Relaxed structures: Hf3RhCu2

In Hf3RhCu2, every Rh atom was replaced by Ag, Pt or Au. Each began in the structure of Hf3RhCu2, and the atoms and the lattice relaxed within its symmetry.

Hf3RhCu2 (P4/mmm), relaxed in r2SCAN+SOC (our DFT code):
{"group": "P4/mmm", "cell": {"a": 3.269, "c": 9.453}, "sites": [["Cu", "2h", 0.5, 0.5, 0.1635], ["Hf", "1a", 0, 0, 0], ["Hf", "2g", 0, 0, 0.3322], ["Rh", "1d", 0.5, 0.5, 0.5]]}

Hf3RhCu2 (P4/mmm), relaxed in TM (VASP):
{"group": "P4/mmm", "cell": {"a": 3.251, "c": 9.4}, "sites": [["Cu", "2h", 0.5, 0.5, 0.1646], ["Hf", "1a", 0, 0, 0], ["Hf", "2g", 0, 0, 0.3319], ["Rh", "1d", 0.5, 0.5, 0.5]]}

Hf3RhCu2 (P4/mmm), relaxed in HSE06 (our DFT code):
{"group": "P4/mmm", "cell": {"a": 3.251, "c": 9.72}, "sites": [["Cu", "2h", 0.5, 0.5, 0.1605], ["Hf", "1a", 0, 0, 0], ["Hf", "2g", 0, 0, 0.3327], ["Rh", "1d", 0.5, 0.5, 0.5]]}

Hf3AgCu2 (P4/mmm), relaxed in PBEsol (our DFT code):
{"group": "P4/mmm", "cell": {"a": 3.165, "c": 10.295}, "sites": [["Ag", "1d", 0.5, 0.5, 0.5], ["Cu", "2h", 0.5, 0.5, 0.1539], ["Hf", "1a", 0, 0, 0], ["Hf", "2g", 0, 0, 0.3133]]}

Hf3AgCu2 (P4/mmm), relaxed in r2SCAN+SOC (our DFT code):
{"group": "P4/mmm", "cell": {"a": 3.196, "c": 10.314}, "sites": [["Ag", "1d", 0.5, 0.5, 0.5], ["Cu", "2h", 0.5, 0.5, 0.1516], ["Hf", "1a", 0, 0, 0], ["Hf", "2g", 0, 0, 0.3129]]}

Hf3AgCu2 (P4/mmm), relaxed in TM (VASP):
{"group": "P4/mmm", "cell": {"a": 3.175, "c": 10.245}, "sites": [["Ag", "1d", 0.5, 0.5, 0.5], ["Cu", "2h", 0.5, 0.5, 0.1542], ["Hf", "1a", 0, 0, 0], ["Hf", "2g", 0, 0, 0.3133]]}

Hf3AgCu2 (P4/mmm), relaxed in HSE06 (our DFT code):
{"group": "P4/mmm", "cell": {"a": 3.199, "c": 10.552}, "sites": [["Ag", "1d", 0.5, 0.5, 0.5], ["Cu", "2h", 0.5, 0.5, 0.1517], ["Hf", "1a", 0, 0, 0], ["Hf", "2g", 0, 0, 0.3128]]}

Hf3PtCu2 (P4/mmm), relaxed in PBEsol (our DFT code):
{"group": "P4/mmm", "cell": {"a": 3.282, "c": 9.372}, "sites": [["Cu", "2h", 0.5, 0.5, 0.1573], ["Hf", "1a", 0, 0, 0], ["Hf", "2g", 0, 0, 0.3279], ["Pt", "1d", 0.5, 0.5, 0.5]]}

Hf3PtCu2 (P4/mmm), relaxed in r2SCAN+SOC (our DFT code):
{"group": "P4/mmm", "cell": {"a": 3.291, "c": 9.487}, "sites": [["Cu", "2h", 0.5, 0.5, 0.1561], ["Hf", "1a", 0, 0, 0], ["Hf", "2g", 0, 0, 0.3279], ["Pt", "1d", 0.5, 0.5, 0.5]]}

Hf3PtCu2 (P4/mmm), relaxed in HSE06 (our DFT code):
{"group": "P4/mmm", "cell": {"a": 3.309, "c": 9.568}, "sites": [["Cu", "2h", 0.5, 0.5, 0.1583], ["Hf", "1a", 0, 0, 0], ["Hf", "2g", 0, 0, 0.3291], ["Pt", "1d", 0.5, 0.5, 0.5]]}

Hf3AuCu2 (P4/mmm), relaxed in PBEsol (our DFT code):
{"group": "P4/mmm", "cell": {"a": 3.228, "c": 9.89}, "sites": [["Au", "1d", 0.5, 0.5, 0.5], ["Cu", "2h", 0.5, 0.5, 0.1506], ["Hf", "1a", 0, 0, 0], ["Hf", "2g", 0, 0, 0.3168]]}

Hf3AuCu2 (P4/mmm), relaxed in r2SCAN+SOC (our DFT code):
{"group": "P4/mmm", "cell": {"a": 3.247, "c": 9.949}, "sites": [["Au", "1d", 0.5, 0.5, 0.5], ["Cu", "2h", 0.5, 0.5, 0.1491], ["Hf", "1a", 0, 0, 0], ["Hf", "2g", 0, 0, 0.318]]}

Hf3AuCu2 (P4/mmm), relaxed in TM (VASP):
{"group": "P4/mmm", "cell": {"a": 3.233, "c": 9.857}, "sites": [["Au", "1d", 0.5, 0.5, 0.5], ["Cu", "2h", 0.5, 0.5, 0.1528], ["Hf", "1a", 0, 0, 0], ["Hf", "2g", 0, 0, 0.3175]]}

Hf3AuCu2 (P4/mmm), relaxed in HSE06 (our DFT code):
{"group": "P4/mmm", "cell": {"a": 3.244, "c": 10.181}, "sites": [["Au", "1d", 0.5, 0.5, 0.5], ["Cu", "2h", 0.5, 0.5, 0.1484], ["Hf", "1a", 0, 0, 0], ["Hf", "2g", 0, 0, 0.3169]]}
